Relaxed structures: Ti6GaAs

Biaxial strain was applied to Ti6GaAs in the (0001) plane. Positive strain is tensile. Indices refer to the conventional cell of the ordered crystal (P-6m2). The atoms and the rest of the lattice relaxed, so that the only stress is the imposed one.

Ti6GaAs (P-6m2), -2% biaxial strain in the (0001) plane, relaxed in PBEsol (GPAW):
{"group": "P-6m2", "cell": {"a": 5.495, "c": 4.623}, "sites": [["As", "1c", "1/3", "2/3", 0], ["Ga", "1b", 0, 0, 0.5], ["Ti", "3j", 0.3299, 0.1649, 0], ["Ti", "3k", 0.0066, 0.5033, 0.5]]}

Ti6GaAs (P-6m2), -1% biaxial strain in the (0001) plane, relaxed in PBEsol (GPAW):
{"group": "P-6m2", "cell": {"a": 5.551, "c": 4.591}, "sites": [["As", "1c", "1/3", "2/3", 0], ["Ga", "1b", 0, 0, 0.5], ["Ti", "3j", 0.3298, 0.1649, 0], ["Ti", "3k", 0.007, 0.5035, 0.5]]}

Ti6GaAs (P-6m2), +1% biaxial strain in the (0001) plane, relaxed in PBEsol (GPAW):
{"group": "P-6m2", "cell": {"a": 5.663, "c": 4.527}, "sites": [["As", "1c", "1/3", "2/3", 0], ["Ga", "1b", 0, 0, 0.5], ["Ti", "3j", 0.3298, 0.1649, 0], ["Ti", "3k", 0.0076, 0.5038, 0.5]]}

Ti6GaAs (P-6m2), +2% biaxial strain in the (0001) plane, relaxed in PBEsol (GPAW):
{"group": "P-6m2", "cell": {"a": 5.719, "c": 4.496}, "sites": [["As", "1c", "1/3", "2/3", 0], ["Ga", "1b", 0, 0, 0.5], ["Ti", "3j", 0.33, 0.165, 0], ["Ti", "3k", 0.0079, 0.5039, 0.5]]}

Ti6GaAs (P-6m2), +2% biaxial strain in the (0001) plane, other dimensions held, relaxed in PBEsol (GPAW):
{"group": "P-6m2", "cell": {"a": 5.719, "c": 4.559}, "sites": [["As", "1c", "1/3", "2/3", 0], ["Ga", "1b", 0, 0, 0.5], ["Ti", "3j", 0.3299, 0.1649, 0], ["Ti", "3k", 0.0077, 0.5039, 0.5]]}
